Relaxed structures: YSc2In2N5

One point defect at a time was put into YSc2In2N5: N vacancy (next to 3 In, 1 Sc and 2 Y); In-on-Sc antisite; Sc-on-In antisite. The perfect cell has 30 atoms. Its lattice was held, and the atoms relaxed.

YSc2In2N5 (C2/m), relaxed in PBEsol:
{"group": "C2/m", "cell": {"a": 10.683, "b": 3.288, "c": 8.024, "beta": 118.84}, "sites": [["In", "4i", 0.1982, 0, 0.294], ["N", "2a", 0, 0, 0], ["N", "4i", 0.0983, 0.5, 0.3913], ["N", "4i", 0.1985, 0, 0.8153], ["Sc", "4i", 0.1025, 0.5, 0.9076], ["Y", "2c", 0, 0, 0.5]]}

A neutral N vacancy (next to 3 In, 1 Sc and 2 Y) in YSc2In2N5 (C2/m), 30-atom cell, spin-polarized, relaxed in PBEsol:
29
Lattice="5.3416 -4.9315 0.0053 5.3416 4.9315 0.0053 -3.878 0 7.0251" pbc="T T T"
N 0.024 0 0.017
Sc 3.912 -3.285 0.66
Sc 3.871 0 0.655
Sc 3.912 3.285 0.66
N 2.522 -1.67 1.258
N 7.851 0 1.324
N 2.522 1.67 1.258
In 6.315 -1.656 2.088
In 1.003 0 2.105
In 6.315 1.656 2.088
N 4.813 -3.269 2.749
N 4.858 0 2.748
N 4.813 3.269 2.749
Y 3.416 -1.661 3.491
Y 8.721 0 3.521
Y 3.416 1.661 3.491
N 1.909 -3.261 4.253
N 1.909 3.261 4.253
In 0.484 -1.614 4.965
In 5.809 0 4.986
In 0.484 1.614 4.965
N 4.302 -1.629 5.71
N -1.051 0 5.719
N 4.302 1.629 5.71
Sc 2.935 -3.276 6.391
Sc 2.935 3.276 6.391
Sc 2.944 0 6.518
N 1.482 -1.629 7.022
N 1.482 1.629 7.022

A neutral In-on-Sc antisite in YSc2In2N5 (C2/m), 30-atom cell, relaxed in PBEsol:
30
Lattice="5.3416 -4.9315 0.0053 5.3416 4.9315 0.0053 -3.878 0 7.0251" pbc="T T T"
N 5.315 -1.684 0.02
N 0 0 0
N 5.315 1.684 0.02
Sc 3.891 -3.28 0.654
Sc 3.894 0 0.656
Sc 3.891 3.28 0.654
N 2.502 -1.646 1.302
N 2.502 1.646 1.302
N 7.838 0 1.365
In 0.967 0 2.047
In 6.319 -1.651 2.093
In 6.319 1.651 2.093
N 4.868 0 2.748
N 4.868 -3.284 2.752
N 4.868 3.284 2.752
Y 3.403 -1.642 3.521
Y -1.934 0 3.514
Y 3.403 1.642 3.521
N 1.873 0 4.248
N 1.945 -3.283 4.287
N 1.945 3.283 4.287
In 0.48 -1.646 4.95
In 0.48 1.646 4.95
In 5.845 0 4.965
N 4.358 -1.676 5.703
N -1.049 0 5.742
N 4.358 1.676 5.703
Sc 2.921 -3.298 6.38
In 2.904 0 6.382
Sc 2.921 3.298 6.38

A neutral Sc-on-In antisite in YSc2In2N5 (C2/m), 30-atom cell, relaxed in PBEsol:
30
Lattice="5.3416 -4.9315 0.0053 5.3416 4.9315 0.0053 -3.878 0 7.0251" pbc="T T T"
N 5.343 -1.643 0.013
N 5.343 1.643 0.013
Sc 3.888 0 0.644
Sc 3.877 -3.28 0.651
Sc 3.877 3.28 0.651
N 2.499 -1.643 1.294
N 7.839 0 1.321
N 2.499 1.643 1.294
In 0.965 0 2.032
In 6.311 -1.624 2.092
In 6.311 1.624 2.092
N 4.883 -3.28 2.746
N 4.883 3.28 2.746
N 4.875 0 2.833
Y 3.386 -1.64 3.514
Y -1.911 0 3.517
Y 3.386 1.64 3.514
N 1.938 -3.339 4.317
N 1.913 0 4.275
N 1.938 3.339 4.317
In 0.49 -1.665 4.966
Sc 5.852 0 4.985
In 0.49 1.665 4.966
N 4.327 -1.595 5.715
N -1.029 0 5.738
N 4.327 1.595 5.715
Sc 2.913 -3.283 6.365
Sc 2.928 0 6.378
Sc 2.913 3.283 6.365
N 6.762 0 6.954
